Sc3RhCo2 (I4/mmm)

This crystal was modelled from Sc3RhCo2 (P4/mmm) by rearranging the Co and Rh atoms into a pattern of space group I4/mmm.

Structure relaxed by PBEsol in the program GPAW. Also run on that structure: r2SCAN (VASP) and rMS-RPBEl (VASP). Relaxed separately: the machine-learned potential PET-OMat-S.

Computing times, on virtual CPUs of a shared Intel Xeon server
Method | k-points | One run
PBEsol (GPAW) | 7×7×7 | 23 min on 8 CPUs
r2SCAN (VASP) | 7×7×7 | not given
rMS-RPBEl (VASP) | 7×7×7 | not given
PET-OMat-S | n/a | under 1 s on 1 CPU
PBEsol+DMFT (w2dynamics) | 8×8×8 | not given
One run is the wall time to compute the 12-atom cell from scratch, at fixed geometry with those k-points, plus any analysis of its bands, orbitals and charges, which differs between methods. DMFT's k-points and times are for primitive cells, which can have fewer atoms, and one run covers its bands and all the iterations of its loop.

rMS-RPBEl is a regularised meta-GGA “made simple”, meant for molecules on metals. The density of states is a broadened average over interpolated bands, and can be 20% or more from the value at the Fermi level itself. The spins were started parallel, and another order may lie lower. The k-mesh alone can make changes of about 3% in the density of states, so its trend here is hardly resolved.

The crystal is tetragonal, I4/mmm (No. 139), with a = 4.411 Å, c = 18.704 Å. Its sites are Sc 8g (0, 1/2, 0.0812), 4d (0, 1/2, 1/4); Co 2b (0, 0, 1/2), 2a (0, 0, 0), 4e (0, 0, 0.1657); Rh 4e (0, 0, 0.3339).

Property | Method and value
Formation energy (eV/atom) | PBEsol gives −0.574, PET-OMat-S gives −0.561
Spin moment per atom (μB) | PBEsol gives 0.03, r2SCAN gives 0.12, rMS-RPBEl gives 0.12
Volume per atom (Å³) | PBEsol gives 15.17, PET-OMat-S gives 15.82
Bulk modulus (GPa) | PET-OMat-S gives 123
Density of states within 0.4 eV of E_F (states/eV per atom) | PBEsol gives 0.48, r2SCAN gives 0.39, rMS-RPBEl gives 0.41

It has no band gap in PBEsol. Dynamical mean-field theory (PBEsol+DMFT in w2dynamics; U = 7.3 eV and J = 0.88 eV on Co d; U = 4.5 eV and J = 0.67 eV on Rh d) describes the paramagnet at 600 K. Such results depend on U and J. The paramagnet is a Fermi liquid. It has a mass enhancement of 1.4 and no large unscreened d moment.

At 0 K, PET-OMat-S finds no imaginary vibration in a supercell of 48 atoms. In PBEsol another ordering, of space group P4/mmm, lies 6 meV/atom lower.